Relaxed structures: Sc3Pd2Al3Si

In Sc3Pd2Al3Si, one Pd atom in 12 was replaced by Ag or Au. All runs used one cell of 54 atoms, in which the atoms and the lattice relaxed.

Ag substituting for Pd in Sc3Pd2Al3Si (P31m), 1 in 12, relaxed in r2SCAN:
{"group": "R3", "cell": {"a": 12.313, "c": 21.704}, "sites": [["Ag", "3a", 0, 0, 0.2522], ["Al", "9b", 0.0833, 0.5051, 0.9165], ["Al", "9b", 0.0865, 0.2446, 0.0844], ["Al", "9b", 0.0868, 0.2451, 0.7496], ["Al", "9b", 0.0869, 0.2452, 0.9164], ["Al", "9b", 0.0869, 0.2454, 0.4161], ["Al", "9b", 0.0872, 0.5085, 0.2503], ["Pd", "3a", 0, 0, 0.0841], ["Pd", "3a", 0, 0, 0.4128], ["Pd", "3a", 0, 0, 0.5856], ["Pd", "3a", 0, 0, 0.7481], ["Pd", "3a", 0, 0, 0.9176], ["Pd", "9b", 0.0001, 0.6672, 0.2484], ["Pd", "9b", 0.0001, 0.6667, 0.4183], ["Sc", "9b", 0.196, 0.7378, 0.0014], ["Sc", "9b", 0.1984, 0.1294, 0.4997], ["Sc", "9b", 0.1996, 0.7379, 0.8322], ["Sc", "9b", 0.2001, 0.1306, 0.8332], ["Sc", "9b", 0.2003, 0.7365, 0.3334], ["Sc", "9b", 0.2008, 0.7356, 0.6668], ["Si", "9b", 0.001, 0.3342, 0.6669], ["Si", "9b", 0.0012, 0.3334, 0.4997]]}

Ag substituting for Pd in Sc3Pd2Al3Si (P31m), 1 in 12, relaxed in PBEsol:
{"group": "R3", "cell": {"a": 12.264, "c": 21.492}, "sites": [["Ag", "3a", 0, 0, 0.2505], ["Al", "9b", 0.0844, 0.5069, 0.9166], ["Al", "9b", 0.0873, 0.2438, 0.0844], ["Al", "9b", 0.0876, 0.2442, 0.7495], ["Al", "9b", 0.0876, 0.2443, 0.9164], ["Al", "9b", 0.0878, 0.2446, 0.4161], ["Al", "9b", 0.0879, 0.51, 0.2503], ["Pd", "3a", 0, 0, 0.0855], ["Pd", "3a", 0, 0, 0.4142], ["Pd", "3a", 0, 0, 0.5844], ["Pd", "3a", 0, 0, 0.7494], ["Pd", "3a", 0, 0, 0.9163], ["Pd", "9b", 0.0002, 0.6667, 0.417], ["Pd", "9b", 0.0004, 0.6667, 0.9164], ["Sc", "9b", 0.1978, 0.7387, 0.0013], ["Sc", "9b", 0.1986, 0.7388, 0.8323], ["Sc", "9b", 0.2001, 0.1301, 0.4998], ["Sc", "9b", 0.2007, 0.1309, 0.0002], ["Sc", "9b", 0.2017, 0.1313, 0.8332], ["Sc", "9b", 0.2019, 0.7374, 0.3333], ["Si", "9b", 0.0011, 0.3342, 0.6669], ["Si", "9b", 0.0011, 0.3335, 0.4998]]}

Au substituting for Pd in Sc3Pd2Al3Si (P31m), 1 in 12, relaxed in r2SCAN:
{"group": "R3", "cell": {"a": 12.303, "c": 21.722}, "sites": [["Al", "9b", 0.0847, 0.5066, 0.5832], ["Al", "9b", 0.0868, 0.2453, 0.4163], ["Al", "9b", 0.0869, 0.2454, 0.7504], ["Al", "9b", 0.0871, 0.2458, 0.0834], ["Al", "9b", 0.0872, 0.5082, 0.9168], ["Al", "9b", 0.0874, 0.2457, 0.5833], ["Au", "3a", 0, 0, 0.917], ["Pd", "3a", 0, 0, 0.0828], ["Pd", "3a", 0, 0, 0.2508], ["Pd", "3a", 0, 0, 0.4157], ["Pd", "3a", 0, 0, 0.5835], ["Pd", "3a", 0, 0, 0.7504], ["Pd", "9b", 0.0001, 0.6667, 0.583], ["Pd", "9b", 0.0003, 0.6667, 0.0837], ["Sc", "9b", 0.1988, 0.7368, 0.6678], ["Sc", "9b", 0.1994, 0.7371, 0.499], ["Sc", "9b", 0.2007, 0.1312, 0.4999], ["Sc", "9b", 0.2007, 0.1314, 0.1667], ["Sc", "9b", 0.201, 0.7365, 0.9999], ["Sc", "9b", 0.2011, 0.1317, 0.6667], ["Si", "9b", 0.0002, 0.3339, 0.3334], ["Si", "9b", 0.0004, 0.3336, 0.1666]]}

Au substituting for Pd in Sc3Pd2Al3Si (P31m), 1 in 12, relaxed in PBEsol:
{"group": "R3", "cell": {"a": 12.257, "c": 21.501}, "sites": [["Al", "9b", 0.0854, 0.5081, 0.9166], ["Al", "9b", 0.0877, 0.2445, 0.7496], ["Al", "9b", 0.0878, 0.2445, 0.0838], ["Al", "9b", 0.088, 0.2449, 0.4166], ["Al", "9b", 0.0881, 0.5099, 0.2501], ["Al", "9b", 0.0881, 0.2448, 0.9166], ["Au", "3a", 0, 0, 0.25], ["Pd", "3a", 0, 0, 0.0843], ["Pd", "3a", 0, 0, 0.4162], ["Pd", "3a", 0, 0, 0.5839], ["Pd", "3a", 0, 0, 0.7493], ["Pd", "3a", 0, 0, 0.9165], ["Pd", "9b", 0, 0.6666, 0.5833], ["Pd", "9b", 0.0002, 0.6667, 0.4168], ["Sc", "9b", 0.1993, 0.7378, 0.001], ["Sc", "9b", 0.1994, 0.7382, 0.8324], ["Sc", "9b", 0.2011, 0.1309, 0.0001], ["Sc", "9b", 0.2012, 0.131, 0.5], ["Sc", "9b", 0.2015, 0.1311, 0.8332], ["Sc", "9b", 0.2017, 0.7374, 0.3333], ["Si", "9b", 0.0003, 0.333, 0.0001], ["Si", "9b", 0.0005, 0.3336, 0.4999]]}
